Relaxed structures: BaSr2Ru3O9

In BaSr2Ru3O9, every Ru atom was replaced by Ti, Nb or Ta. Each began in the structure of BaSr2Ru3O9, and the atoms and the lattice relaxed within its symmetry.

BaSr2Ti3O9 (P4/mmm), relaxed in PBE (VASP):
{"group": "P4/mmm", "cell": {"a": 3.973, "c": 11.916}, "sites": [["Ba", "1d", 0.5, 0.5, 0.5], ["O", "1b", 0, 0, 0.5], ["O", "2f", 0, 0.5, 0], ["O", "2g", 0, 0, 0.1646], ["O", "4i", 0, 0.5, 0.3264], ["Sr", "2h", 0.5, 0.5, 0.1644], ["Ti", "1a", 0, 0, 0], ["Ti", "2g", 0, 0, 0.3286]]}

BaSr2Nb3O9 (P4/mmm), relaxed in PBE (VASP):
{"group": "P4/mmm", "cell": {"a": 4.078, "c": 12.29}, "sites": [["Ba", "1d", 0.5, 0.5, 0.5], ["Nb", "1a", 0, 0, 0], ["Nb", "2g", 0, 0, 0.33], ["O", "1b", 0, 0, 0.5], ["O", "2f", 0, 0.5, 0], ["O", "2g", 0, 0, 0.1648], ["O", "4i", 0, 0.5, 0.3276], ["Sr", "2h", 0.5, 0.5, 0.1657]]}

BaSr2Ta3O9 (P4/mmm), held on the lattice of BaSr2Ru3O9, relaxed in PBE (VASP):
{"group": "P4/mmm", "cell": {"a": 4.0, "c": 11.969}, "sites": [["Ba", "1d", 0.5, 0.5, 0.5], ["O", "1b", 0, 0, 0.5], ["O", "2f", 0, 0.5, 0], ["O", "2g", 0, 0, 0.1651], ["O", "4i", 0, 0.5, 0.3275], ["Sr", "2h", 0.5, 0.5, 0.1657], ["Ta", "1a", 0, 0, 0], ["Ta", "2g", 0, 0, 0.3308]]}
